Relaxed structures: NiAg2Mn2O6

In NiAg2Mn2O6, every Ag atom was replaced by Li, Na or Cu. Each began in the structure of NiAg2Mn2O6, and the atoms and the lattice relaxed within its symmetry.

NiAg2Mn2O6 (R3), spin-polarized, unstable to distortion according to a learned potential, relaxed in PBEsol (VASP):
{"group": "R3", "cell": {"a": 4.968, "c": 17.14}, "sites": [["Ag", "3a", 0, 0, 0.1624], ["Ag", "3a", 0, 0, 0.8375], ["Mn", "3a", 0, 0, 0.3371], ["Mn", "3a", 0, 0, 0.6628], ["Ni", "3a", 0, 0, 0.9999], ["O", "9b", 0.0042, 0.3554, 0.9405], ["O", "9b", 0.0238, 0.684, 0.3929]]}

NiNa2Mn2O6 (R3), held on the lattice of NiAg2Mn2O6, spin-polarized, relaxed in PBEsol (VASP):
{"group": "R3", "cell": {"a": 4.968, "c": 17.14}, "sites": [["Mn", "3a", 0, 0, 0.3368], ["Mn", "3a", 0, 0, 0.6632], ["Na", "3a", 0, 0, 0.1632], ["Na", "3a", 0, 0, 0.837], ["Ni", "3a", 0, 0, 0.0002], ["O", "9b", 0.0081, 0.6512, 0.9395], ["O", "9b", 0.0223, 0.339, 0.3938]]}
